Tetragonal Co2AgAl3 from first principles

The starting structure is a calculated one from the Alexandria database (agm005780825).

How was it computed?
The DFT code relaxed the cell in r2SCAN, with the DFT code's soft PAW datasets, plane waves to 500 eV, Gaussian smearing of 0.1 eV. A copy was also relaxed with PBEsol.

Computing times, on virtual CPUs of a shared AMD EPYC server
Method | k-points | One run
r2SCAN | 13×13×4 | 40 s on 1 CPU
PBEsol | 13×13×4 | 25 s on 1 CPU
r2SCAN+rVV10 | 13×13×4 | 22 s on 1 CPU
HSE06 | 11×11×3 | 66 s on 2 CPUs
HSE12 | 11×11×3 | 64 s on 2 CPUs
PBEsol+DMFT (w2dynamics) | 16×16×6 | not given
One run is the wall time to compute the 6-atom cell from scratch, at fixed geometry with those k-points, plus any analysis of its bands, orbitals and charges, which differs between methods. DMFT's k-points and times are for primitive cells, which can have fewer atoms, and one run covers its bands and all the iterations of its loop.

The properties listed below are for a state with no moment on Co. The plasma energy is the unscreened one, from the bands' slopes on the Fermi surface, which was sampled on a fine grid of its own, and not on the k-mesh. It is not the plasmon's energy, which is shifted by transitions between bands. Among metals that have been measured, Drude fits to optical data mostly come within 10% of such values for simple and noble metals. They are up to about 40% lower for transition metals and their compounds, and lower still for strongly correlated ones. The mean over directions is a root mean square. The resistivity is only the part that phonons cause in a perfect, ordered crystal, by the Boltzmann equation with harmonic phonons and no thermal expansion. In tests, half of 74 compounds measured 1.1 to 2 times r2SCAN's value, or 1.2 to 2.1 times PBEsol's, in part from their defects. A quarter measured more, carbides often several times as much, and a few about a third less than was computed. The mean over directions is the inverse of the mean conductivity, and is near a polycrystal's value.

Where are the atoms?
The crystal is tetragonal (P4/mmm). Its primitive cell in POSCAR format:
Co2AgAl3
1.0
2.8082 0 0
0 2.8082 0
0 0 9.826
Al Co Ag
3 2 1
Direct
0.5 0.5 0.5
0.5 0.5 0.2087
0.5 0.5 0.7913
0 0 0.3514
0 0 0.6486
0 0 0

What does the calculation predict?
Formation energy (eV/atom): r2SCAN gives −0.359, PBEsol gives −0.439
Volume per atom (Å³): r2SCAN gives 12.91, PBEsol gives 12.81
Resistivity from phonons at 300 K (mean over directions), in μΩ cm: r2SCAN gives 13.6, PBEsol gives 11.3
Drude plasma energy (mean over directions), in eV: r2SCAN gives 4.25, PBEsol gives 4.44

It has no band gap in r2SCAN, and the states at the Fermi level are mainly Co d. It has none in HSE06 or HSE12 either. The force field EAM has no result, as it relaxes the crystal to another structure. Dynamical mean-field theory (PBEsol+DMFT in w2dynamics; U = 7.3 eV and J = 0.88 eV on Co d) describes the paramagnet at 600 K. Such results depend on U and J. The paramagnet is a Fermi liquid. It has a mass enhancement of 1.4 and no large unscreened d moment.

What is known of its stability?
At 0 K, r2SCAN finds no imaginary vibration in a supercell of 300 atoms.